Crystal record: HfMo2CN2 (P-3m1)

HfMo2CN2 was modelled from HfNb2CN2 (P-3m1; itself made from NbN by substitution) by replacing Nb by Mo.

We optimised the atoms and lattice with plane-wave PBEsol in VASP, keeping the symmetry. For comparison we relaxed it with the machine-learned potential MACE-MPA-0.

Computing times, on virtual CPUs of a shared server
Method | k-points | One run
PBEsol (VASP) | 13×13×5 | 2.3 min on 1 CPU
MACE-MPA-0 | n/a | under 1 s on 1 CPU
One run is the wall time to compute the 6-atom cell from scratch, at fixed geometry with those k-points, plus any analysis of its bands, orbitals and charges, which differs between methods.

The density of states is a broadened average over interpolated bands, and can be 20% or more from the value at the Fermi level itself. The formation energy's elemental references include diamond-cubic C.

data_HfMo2CN2
_symmetry_space_group_name_H-M 'P-3m1'
_symmetry_Int_Tables_number 164
_cell_length_a 3.101
_cell_length_b 3.101
_cell_length_c 7.532
_cell_angle_alpha 90
_cell_angle_beta 90
_cell_angle_gamma 120
loop_
_atom_site_label
_atom_site_fract_x
_atom_site_fract_y
_atom_site_fract_z
C1 0 0 0
N1 0.6667 0.3333 0.3329
Mo1 0.3333 0.6667 0.1651
Hf1 0 0 0.5

Property | Method and value
Formation energy (eV/atom) | PBEsol gives −0.736, MACE-MPA-0 gives −0.744
Volume per atom (Å³) | PBEsol gives 10.46, MACE-MPA-0 gives 10.97
Bulk modulus (GPa) | MACE-MPA-0 gives 274
Density of states at E_F (states/eV per atom) | PBEsol gives 0.50

It has no band gap in PBEsol, and the states at the Fermi level are mainly Mo d.

At 0 K, MACE-MPA-0 finds no imaginary vibration in a supercell of 24 atoms.